Relaxed structures: DyCuNiGe2

A uniaxial stress strained DyCuNiGe2 along [100]. Positive strain is tensile. The atoms and the rest of the lattice relaxed, so that the only stress is the imposed one.

DyCuNiGe2 (I-4m2), -1.5% uniaxial strain along [100], spin-polarized, relaxed in PBEsol (VASP):
{"group": "Imm2", "cell": {"a": 3.947, "b": 4.012, "c": 10.058}, "sites": [["Cu", "2b", 0, 0.5, 0.7483], ["Dy", "2a", 0, 0, 0.9997], ["Ge", "2a", 0, 0, 0.3772], ["Ge", "2a", 0, 0, 0.6231], ["Ni", "2b", 0, 0.5, 0.2517]]}

DyCuNiGe2 (I-4m2), -3% uniaxial strain along [100], spin-polarized, relaxed in PBEsol (VASP):
{"group": "Imm2", "cell": {"a": 3.886, "b": 4.026, "c": 10.112}, "sites": [["Cu", "2b", 0, 0.5, 0.7462], ["Dy", "2a", 0, 0, 0.9994], ["Ge", "2a", 0, 0, 0.378], ["Ge", "2a", 0, 0, 0.6225], ["Ni", "2b", 0, 0.5, 0.2538]]}

DyCuNiGe2 (I-4m2), -4.5% uniaxial strain along [100], spin-polarized, relaxed in PBEsol (VASP):
{"group": "Imm2", "cell": {"a": 3.826, "b": 4.031, "c": 10.205}, "sites": [["Cu", "2b", 0, 0.5, 0.7445], ["Dy", "2a", 0, 0, 0.9992], ["Ge", "2a", 0, 0, 0.3791], ["Ge", "2a", 0, 0, 0.6217], ["Ni", "2b", 0, 0.5, 0.2556]]}

DyCuNiGe2 (I-4m2), -4.5% uniaxial strain along [100], other dimensions held, spin-polarized, relaxed in PBEsol (VASP):
{"group": "Imm2", "cell": {"a": 3.826, "b": 4.007, "c": 9.988}, "sites": [["Cu", "2b", 0, 0.5, 0.7451], ["Dy", "2a", 0, 0, 0.9992], ["Ge", "2a", 0, 0, 0.3787], ["Ge", "2a", 0, 0, 0.622], ["Ni", "2b", 0, 0.5, 0.2549]]}
